Relaxed structures: Al5Ga3Sb4As4

In Al5Ga3Sb4As4, a fraction x of the Ga atoms was replaced by In. Every composition used one cell of 16 atoms with 3 of these sites, and the atoms and the lattice relaxed.

Al5Ga3Sb4As4 (Cm), relaxed in HSE06:
{"group": "Cm", "cell": {"a": 14.553, "b": 8.413, "c": 8.475, "beta": 124.92}, "sites": [["Al", "2a", 0.0695, 0, 0.6847], ["Al", "2a", 0.4449, 0, 0.3079], ["Al", "2a", 0.4476, 0.5, 0.3133], ["Al", "4b", 0.3033, 0.2499, 0.6882], ["As", "2a", 0.0668, 0, 0.1921], ["As", "2a", 0.0673, 0.5, 0.1931], ["As", "4b", 0.1827, 0.2514, 0.8068], ["Ga", "2a", 0.0635, 0.5, 0.6723], ["Ga", "4b", 0.1845, 0.2495, 0.3238], ["Sb", "2a", 0.4387, 0.5, 0.8139], ["Sb", "2a", 0.4391, 0, 0.8144], ["Sb", "4b", 0.3108, 0.2514, 0.1854]]}

Al5Ga3Sb4As4 (Cm), relaxed in HISS+SOC:
{"group": "Cm", "cell": {"a": 14.475, "b": 8.358, "c": 8.44, "beta": 124.88}, "sites": [["Al", "2a", 0.181, 0.5, 0.3151], ["Al", "2a", 0.3028, 0.5, 0.6864], ["Al", "2a", 0.3049, 0, 0.6902], ["Al", "4b", 0.4467, 0.2502, 0.3131], ["As", "2a", 0.183, 0.5, 0.8069], ["As", "2a", 0.1831, 0, 0.8072], ["As", "4b", 0.0671, 0.2483, 0.1934], ["Ga", "2a", 0.1863, 0, 0.3262], ["Ga", "4b", 0.0653, 0.2501, 0.6771], ["Sb", "2a", 0.3102, 0, 0.184], ["Sb", "2a", 0.3103, 0.5, 0.1828], ["Sb", "4b", 0.4402, 0.2514, 0.817]]}

Al5InGa2Sb4As4 (P1), relaxed in PBEsol:
16
Lattice="-7.3032 4.2329 -0.0034 7.3026 4.232 0.005 2.4305 -4.2339 -6.9912" pbc="T T T"
Sb -3.033 1.058 -5.661
Sb 4.274 1.053 -5.675
As 0.526 -1.079 -5.639
As 0.564 3.186 -5.638
Al 2.874 -1.057 -4.934
Al -0.484 1.066 -4.776
Al 2.898 3.168 -4.796
Ga 6.783 1.037 -4.68
In -4.372 3.189 -2.316
Ga 2.943 3.17 -2.256
Al -0.45 1.064 -2.18
Al -0.467 5.286 -2.143
As 1.845 1.138 -1.304
Sb -1.781 3.162 -1.286
Sb 5.468 3.187 -1.308
As 1.852 5.219 -1.324

Al5InGa2Sb4As4 (P1), relaxed in r2SCAN:
16
Lattice="-7.3292 4.2468 -0.0043 7.3293 4.247 0.005 2.4385 -4.2474 -7.0125" pbc="T T T"
Sb -3.047 1.063 -5.7
Sb 4.288 1.058 -5.703
As 0.546 -1.076 -5.646
As 0.575 3.195 -5.648
Al 2.899 -1.061 -4.942
Al -0.494 1.071 -4.794
Al 2.916 3.183 -4.815
Ga 6.806 1.046 -4.695
In -4.38 3.195 -2.319
Ga 2.954 3.181 -2.266
Al -0.466 1.068 -2.188
Al -0.476 5.302 -2.151
As 1.838 1.141 -1.322
Sb -1.784 3.174 -1.273
Sb 5.487 3.196 -1.299
As 1.846 5.234 -1.333

Al5InGa2Sb4As4 (P1), relaxed in HISS+SOC:
16
Lattice="-7.2895 4.2184 -0.0061 7.2898 4.219 0.0063 2.4238 -4.2187 -6.9899" pbc="T T T"
Sb -3.035 1.059 -5.718
Sb 4.261 1.051 -5.704
As 0.552 -1.068 -5.635
As 0.575 3.176 -5.64
Al 2.894 -1.056 -4.904
Al -0.505 1.064 -4.785
Al 2.908 3.166 -4.798
Ga 6.762 1.043 -4.7
In -4.342 3.165 -2.29
Al -0.476 1.06 -2.187
Ga 2.944 3.162 -2.248
Al -0.483 5.269 -2.158
As 1.824 1.127 -1.321
Sb 5.456 3.174 -1.269
As 1.829 5.201 -1.318
Sb -1.771 3.154 -1.244

Al5In2GaSb4As4 (P1), relaxed in PBEsol:
16
Lattice="-7.352 4.2666 -0.0085 7.3535 4.2692 0.0061 2.4432 -4.2655 -7.0587" pbc="T T T"
Sb 4.236 1.072 -5.771
As 0.601 -1.002 -5.728
Sb -3.069 1.064 -5.732
As 0.557 3.151 -5.726
Al 2.89 3.194 -4.987
Al 2.917 -1.055 -4.855
Al -0.499 1.058 -4.833
In 6.828 1.093 -4.681
Ga -4.392 3.219 -2.296
In 2.955 3.171 -2.343
Al -0.462 1.061 -2.21
Al -0.453 5.339 -2.045
As 1.844 0.988 -1.319
Sb -1.846 3.192 -1.326
Sb 5.561 3.212 -1.29
As 1.891 5.404 -1.346

Al5In2GaSb4As4 (P1), relaxed in r2SCAN:
16
Lattice="-7.3823 4.2837 -0.0093 7.3831 4.285 0.0085 2.452 -4.2835 -7.0825" pbc="T T T"
Sb -3.083 1.067 -5.769
Sb 4.251 1.074 -5.797
As 0.611 -1.004 -5.738
As 0.58 3.152 -5.736
Al 2.917 3.205 -4.996
Al 2.935 -1.061 -4.875
Al -0.504 1.061 -4.852
In 6.856 1.088 -4.703
Ga -4.412 3.231 -2.305
In 2.97 3.192 -2.343
Al -0.476 1.064 -2.216
Al -0.47 5.362 -2.059
As 1.839 0.994 -1.335
Sb -1.854 3.207 -1.317
Sb 5.585 3.222 -1.278
As 1.876 5.429 -1.35

Al5In2GaSb4As4 (P1), relaxed in HISS+SOC:
16
Lattice="-7.3425 4.2562 -0.0097 7.3422 4.2557 0.0097 2.4383 -4.256 -7.0541" pbc="T T T"
Sb -3.067 1.059 -5.779
Sb 4.223 1.068 -5.792
As 0.611 -1.004 -5.722
As 0.587 3.134 -5.715
Al 2.913 3.188 -4.953
Al 2.927 -1.059 -4.852
Al -0.511 1.054 -4.836
In 6.806 1.076 -4.711
Ga -4.382 3.205 -2.283
In 2.969 3.178 -2.308
Al -0.487 1.058 -2.208
Al -0.479 5.324 -2.075
As 1.826 0.992 -1.331
Sb -1.845 3.188 -1.287
As 1.855 5.389 -1.335
Sb 5.559 3.197 -1.246

Al5In3Sb4As4 (Cm), relaxed in HSE06:
{"group": "Cm", "cell": {"a": 14.878, "b": 8.63, "c": 8.711, "beta": 124.78}, "sites": [["Al", "2a", 0.0694, 0, 0.684], ["Al", "2a", 0.4398, 0, 0.2908], ["Al", "2a", 0.4463, 0.5, 0.3114], ["Al", "4b", 0.3083, 0.249, 0.7036], ["As", "2a", 0.0578, 0, 0.1831], ["As", "2a", 0.0609, 0.5, 0.185], ["As", "4b", 0.1863, 0.2427, 0.8108], ["In", "2a", 0.0617, 0.5, 0.6659], ["In", "4b", 0.1864, 0.2478, 0.3287], ["Sb", "2a", 0.4364, 0, 0.8197], ["Sb", "2a", 0.4382, 0.5, 0.8151], ["Sb", "4b", 0.3138, 0.2507, 0.1793]]}

Al5In3Sb4As4 (Cm), relaxed in PBEsol:
{"group": "Cm", "cell": {"a": 14.819, "b": 8.601, "c": 8.681, "beta": 124.76}, "sites": [["Al", "2a", 0.0694, 0, 0.6832], ["Al", "2a", 0.4402, 0, 0.2888], ["Al", "2a", 0.4472, 0.5, 0.3116], ["Al", "4b", 0.3077, 0.2487, 0.7046], ["As", "2a", 0.0582, 0, 0.1819], ["As", "2a", 0.0629, 0.5, 0.1859], ["As", "4b", 0.185, 0.2432, 0.8108], ["In", "2a", 0.0609, 0.5, 0.663], ["In", "4b", 0.1868, 0.2468, 0.3307], ["Sb", "2a", 0.4362, 0, 0.8177], ["Sb", "2a", 0.4369, 0.5, 0.811], ["Sb", "4b", 0.3145, 0.251, 0.1823]]}

Al5In3Sb4As4 (Cm), relaxed in r2SCAN:
{"group": "Cm", "cell": {"a": 14.886, "b": 8.635, "c": 8.718, "beta": 124.8}, "sites": [["Al", "2a", 0.1804, 0.5, 0.3162], ["Al", "2a", 0.3035, 0.5, 0.6887], ["Al", "2a", 0.3104, 0, 0.7105], ["Al", "4b", 0.4417, 0.2488, 0.2956], ["As", "2a", 0.1886, 0, 0.8141], ["As", "2a", 0.192, 0.5, 0.8164], ["As", "4b", 0.0642, 0.2574, 0.1902], ["In", "2a", 0.1888, 0, 0.336], ["In", "4b", 0.0633, 0.2524, 0.6698], ["Sb", "2a", 0.3122, 0.5, 0.1863], ["Sb", "2a", 0.3136, 0, 0.1812], ["Sb", "4b", 0.436, 0.2508, 0.8196]]}

Al5In3Sb4As4 (Cm), relaxed in HISS+SOC:
{"group": "Cm", "cell": {"a": 14.799, "b": 8.578, "c": 8.677, "beta": 124.79}, "sites": [["Al", "2a", 0.1809, 0.5, 0.3155], ["Al", "2a", 0.3041, 0.5, 0.6884], ["Al", "2a", 0.3099, 0, 0.7064], ["Al", "4b", 0.4418, 0.2494, 0.2982], ["As", "2a", 0.1896, 0, 0.8149], ["As", "2a", 0.1917, 0.5, 0.8157], ["As", "4b", 0.0635, 0.257, 0.1895], ["In", "2a", 0.188, 0, 0.3315], ["In", "4b", 0.0636, 0.2515, 0.673], ["Sb", "2a", 0.3108, 0.5, 0.1819], ["Sb", "2a", 0.3131, 0, 0.1787], ["Sb", "4b", 0.4371, 0.2506, 0.8229]]}
